Relaxed structures: InGaNSb

In InGaNSb, one N atom in 8 was replaced by O or Si. All runs used one cell of 32 atoms, in which the atoms and the lattice relaxed.

InGaNSb (Pmn21), relaxed in r2SCAN+D4:
{"group": "Pmn2_1", "cell": {"a": 3.846, "b": 6.821, "c": 6.393}, "sites": [["Ga", "2a", 0, 0.1525, 0.0448], ["In", "2a", 0, 0.457, 0.4538], ["N", "2a", 0, 0.4297, 0.1044], ["Sb", "2a", 0, 0.0838, 0.6469]]}

O substituting for N in InGaNSb (Pmn21), 1 in 8, relaxed in r2SCAN:
32
Lattice="0 6.8071 6.4303 0 -6.8324 6.4579 7.7906 -0.0127 6.4441" pbc="T T T"
Sb 0.009 0.572 2.264
Ga 1.948 -1.039 2.928
Sb 5.846 -0.573 5.497
Sb 1.948 -0.541 5.479
Ga 0 -5.788 6.163
Ga 3.907 1.02 6.171
In 1.948 -3.119 6.666
In 1.948 3.679 6.737
Sb 3.904 0.511 8.719
N 5.882 -2.954 8.999
O 1.948 -2.921 8.96
N 1.948 3.871 8.984
N 5.804 3.866 8.985
Ga 5.874 -1.057 9.383
Ga 1.948 -1.046 9.405
In 0.015 3.084 9.938
In 3.881 3.084 9.938
In 3.982 -3.719 10.012
In 7.704 3.1 9.998
Sb 5.84 -0.586 11.941
Sb 1.948 -0.597 11.958
N 7.781 -3.912 12.202
N 3.905 2.908 12.189
N 7.775 2.904 12.246
N 3.91 -3.916 12.26
Ga 3.896 1.019 12.593
Ga 7.779 1.007 12.615
In 5.85 -3.135 13.199
In 5.836 3.685 13.185
Sb 3.886 0.547 15.153
Sb 7.782 0.498 15.163
Ga 5.812 -1.07 15.827

O substituting for N in InGaNSb (Pmn21), 1 in 8, relaxed in PBEsol:
32
Lattice="0 6.8293 6.3801 0 -6.8497 6.4023 7.719 -0.0102 6.3912" pbc="T T T"
Sb 0.01 0.59 2.255
Ga 1.93 -1.054 2.89
Sb 1.93 -0.555 5.44
Sb 5.793 -0.588 5.457
Ga 3.873 1.037 6.106
In 1.93 -3.134 6.621
In 1.93 3.683 6.687
Sb 3.869 0.531 8.653
N 5.828 -2.967 8.923
O 1.93 -2.945 8.902
N 1.93 3.876 8.914
N 5.751 3.872 8.912
Ga 1.93 -1.057 9.322
Ga 5.822 -1.069 9.29
In 3.939 -3.714 9.931
In 0.013 3.102 9.862
In 3.847 3.102 9.862
In 7.639 3.126 9.919
Sb 5.785 -0.598 11.848
Sb 1.93 -0.602 11.872
N 7.706 -3.909 12.099
N 3.873 2.93 12.088
N 7.704 2.926 12.147
N 3.874 -3.914 12.158
Ga 7.717 -5.8 12.492
Ga 3.862 1.04 12.481
Ga 7.706 1.027 12.497
In 5.797 -3.149 13.092
In 5.781 3.69 13.081
Sb 7.709 0.521 15.044
Sb 3.85 0.57 15.037
Ga 5.756 -1.079 15.681

O substituting for N in InGaNSb (Pmn21), 1 in 8, relaxed in r2SCAN+D4:
32
Lattice="0 6.7804 6.4051 0 -6.8056 6.4325 7.7587 -0.0126 6.4188" pbc="T T T"
Sb 0.01 0.576 2.257
Ga 1.94 -1.034 2.914
Sb 5.822 -0.575 5.476
Sb 1.94 -0.544 5.458
Ga 0 -5.767 6.137
Ga 3.891 1.015 6.144
In 1.94 -3.11 6.643
In 1.94 3.661 6.713
Sb 3.887 0.512 8.685
O 1.94 -2.917 8.926
N 5.781 3.848 8.949
N 1.94 3.852 8.949
N 5.857 -2.945 8.963
Ga 5.851 -1.051 9.343
Ga 1.94 -1.043 9.367
In 0.014 3.074 9.901
In 3.865 3.074 9.901
In 3.962 -3.698 9.974
In 7.676 3.094 9.96
Sb 1.94 -0.598 11.912
Sb 5.816 -0.588 11.894
N 3.889 2.9 12.14
N 3.894 -3.897 12.211
N 7.749 -3.893 12.154
N 7.744 2.896 12.197
Ga 3.88 1.014 12.542
Ga 7.747 1.002 12.563
In 5.826 -3.126 13.149
In 5.812 3.667 13.135
Sb 7.751 0.499 15.104
Sb 3.87 0.551 15.095
Ga 5.787 -1.064 15.762

Si substituting for N in InGaNSb (Pmn21), 1 in 8, relaxed in r2SCAN:
32
Lattice="0 6.9296 6.4924 0 -6.9317 6.4947 7.7873 -0.001 6.4935" pbc="T T T"
Ga 1.947 -0.989 2.873
Sb 5.855 -0.625 5.545
Sb 1.947 -0.537 5.451
Ga 3.912 1.005 6.249
In 1.947 -3.191 6.533
In 1.947 3.769 6.743
Sb 3.968 0.632 8.807
Sb 7.702 0.574 8.787
N 1.947 4.016 9.022
Si 1.947 -3.025 9.082
N 5.896 -2.98 9.066
N 5.785 3.951 9.065
Ga 5.843 -1.1 9.471
Ga 1.947 -0.756 9.524
In 0.016 3.182 9.968
In 3.878 3.182 9.968
In 4.111 -3.852 10.174
In 7.57 3.079 10.173
Sb 5.826 -0.626 12.039
Sb 1.947 -0.507 12.094
N 7.74 -3.985 12.195
N 3.941 2.946 12.194
N 3.976 -4.024 12.406
N 7.705 2.907 12.405
Ga 7.752 -5.851 12.713
Ga 7.769 1.004 12.742
Ga 3.929 1.08 12.712
In 5.873 -3.182 13.312
In 5.807 3.749 13.311
Sb 3.979 0.573 15.281
Sb 7.713 0.631 15.3
Ga 5.838 -1.101 15.965

Si substituting for N in InGaNSb (Pmn21), 1 in 8, relaxed in PBEsol:
32
Lattice="0 6.9427 6.4567 0 -6.9439 6.458 7.7128 -0.0006 6.4573" pbc="T T T"
Ga 1.928 -0.992 2.82
Sb 1.928 -0.543 5.403
Sb 5.804 -0.638 5.525
Ga 3.874 1.015 6.213
In 1.928 -3.188 6.486
In 1.928 3.762 6.704
Sb 7.614 0.597 8.741
Sb 3.936 0.642 8.771
Si 1.928 -3.063 9.024
N 5.841 -2.996 9.015
N 5.728 3.947 9.015
N 1.928 4.023 8.964
Ga 5.789 -1.118 9.417
Ga 1.928 -0.789 9.462
In 0.027 3.197 9.913
In 3.83 3.197 9.913
In 4.083 -3.853 10.134
In 7.486 3.09 10.133
Sb 5.765 -0.638 11.982
Sb 1.928 -0.522 12.037
N 7.667 -3.975 12.121
N 3.902 2.968 12.121
N 3.937 -4.024 12.343
N 7.632 2.919 12.343
Ga 7.68 -5.841 12.631
Ga 3.889 1.102 12.63
Ga 7.695 1.014 12.671
In 5.823 -3.195 13.245
In 5.746 3.749 13.244
Sb 3.955 0.597 15.199
Sb 7.633 0.641 15.228
Ga 5.78 -1.118 15.874

Si substituting for N in InGaNSb (Pmn21), 1 in 8, relaxed in r2SCAN+D4:
32
Lattice="0 6.9048 6.4696 0 -6.9081 6.4731 7.7529 -0.0016 6.4713" pbc="T T T"
Ga 1.938 -0.981 2.857
Sb 1.938 -0.538 5.428
Sb 5.831 -0.628 5.527
Ga 3.895 0.998 6.228
In 1.938 -3.179 6.51
In 1.938 3.751 6.718
Sb 3.947 0.632 8.778
Sb 7.663 0.575 8.757
N 5.869 -2.973 9.034
N 5.76 3.934 9.032
N 1.938 4.002 8.987
Si 1.938 -3.023 9.051
Ga 5.813 -1.097 9.438
Ga 1.938 -0.761 9.494
In 0.019 3.176 9.933
In 3.858 3.176 9.933
In 4.094 -3.839 10.144
In 7.535 3.067 10.142
Sb 5.798 -0.629 11.998
Sb 1.938 -0.51 12.057
N 3.925 2.939 12.15
N 7.705 -3.968 12.151
N 3.957 -4.009 12.366
N 7.673 2.897 12.364
Ga 7.717 -5.83 12.669
Ga 7.735 0.997 12.699
Ga 3.912 1.076 12.667
In 5.85 -3.174 13.27
In 5.78 3.732 13.268
Sb 3.967 0.573 15.229
Sb 7.682 0.631 15.25
Ga 5.817 -1.099 15.909
